Relaxed structures: W2MoO9

A uniaxial stress strained W2MoO9 along [010]. Positive strain is tensile. Indices refer to the conventional cell of the ordered crystal (Cmmm). On the hexagonal axes of the simpler crystal in which Mo and W aren't told apart, [010] is of the type <10-10>. The atoms and the rest of the lattice relaxed, so that the only stress is the imposed one.

W2MoO9 (Cmmm), -0.75% uniaxial strain along [010], relaxed in PBEsol (VASP):
{"group": "Cmmm", "cell": {"a": 7.42, "b": 12.701, "c": 3.804}, "sites": [["Mo", "2b", 0, 0.5, 0], ["O", "2c", 0, 0.5, 0.5], ["O", "4f", 0.25, 0.25, 0.5], ["O", "4i", 0, 0.2141, 0], ["O", "8p", 0.1776, 0.3934, 0], ["W", "4e", 0.25, 0.25, 0]]}

W2MoO9 (Cmmm), -1.5% uniaxial strain along [010], relaxed in PBEsol (VASP):
{"group": "Cmmm", "cell": {"a": 7.433, "b": 12.605, "c": 3.805}, "sites": [["Mo", "2b", 0, 0.5, 0], ["O", "2c", 0, 0.5, 0.5], ["O", "4f", 0.25, 0.25, 0.5], ["O", "4i", 0, 0.214, 0], ["O", "8p", 0.1784, 0.394, 0], ["W", "4e", 0.25, 0.25, 0]]}

W2MoO9 (Cmmm), -2.25% uniaxial strain along [010], relaxed in PBEsol (VASP):
{"group": "Cmmm", "cell": {"a": 7.447, "b": 12.509, "c": 3.807}, "sites": [["Mo", "2b", 0, 0.5, 0], ["O", "2c", 0, 0.5, 0.5], ["O", "4f", 0.25, 0.25, 0.5], ["O", "4i", 0, 0.214, 0], ["O", "8p", 0.1792, 0.3946, 0], ["W", "4e", 0.25, 0.25, 0]]}

W2MoO9 (Cmmm), -2.25% uniaxial strain along [010], other dimensions held, relaxed in PBEsol (VASP):
{"group": "Cmmm", "cell": {"a": 7.407, "b": 12.509, "c": 3.803}, "sites": [["Mo", "2b", 0, 0.5, 0], ["O", "2c", 0, 0.5, 0.5], ["O", "4f", 0.25, 0.25, 0.5], ["O", "4i", 0, 0.2134, 0], ["O", "8p", 0.1798, 0.3946, 0], ["W", "4e", 0.25, 0.25, 0]]}
